Monoclinic InKH2O2 from first principles

This crystal was built from NaLiH2O2 (C2; itself made from LiOH by substitution) by replacing Li by Cu, then replacing Na by In, then replacing Cu by K.

How was it computed?
We optimised the atoms and lattice with plane-wave PBEsol in VASP, keeping the symmetry. We then ran r2SCAN+D3(BJ) (VASP) on the result.

Computing times, on virtual CPUs of a shared server
Method | k-points | One run
PBEsol (VASP) | 8×8×13 | 3.8 min on 2 CPUs
r2SCAN+D3(BJ) (VASP) | 8×8×13 | 12 min on 4 CPUs
One run is the wall time to compute the 6-atom cell from scratch, at fixed geometry with those k-points, plus any analysis of its bands, orbitals and charges, which differs between methods.

An atom moved by 0.8 Å as the cell relaxed, so its bonds may not be those that it was built with. The cell's proportions changed by 51% as it relaxed. A machine-learned potential finds that this structure, once disturbed, distorts and gains at least 27 meV per atom.

What does the calculation predict?
Method | Band gap (eV) | Formation energy (eV/atom) | Volume per atom (Å³)
PBEsol | 0.20 | −1.097 | 13.77
r2SCAN+D3(BJ) | 0.48 | n/a | n/a

The PBEsol gap is so narrow that the bands may be crossed or inverted. The machine-learned potential SevenNet-l3i5 has no result, as it relaxes the crystal to another structure.

What is known of its stability?
At 0 K, local-orbital PBEsol in the program SIESTA finds it unstable, with imaginary vibration at the zone centre (down to 49i cm⁻¹).

Where are the atoms?
The crystal is monoclinic (C2). Its primitive cell in extended XYZ format, in Å:
6
Lattice="3.8007 -3.7282 -0.4277 3.8007 3.7282 -0.4277 -0.2638 0 2.9461" pbc="T T T"
H 1.948 1.432 -0.071
H 5.389 1.432 2.162
K 3.669 -0.576 1.045
O 2.029 1.661 0.886
O 5.308 1.661 1.204
In 3.669 3.172 1.045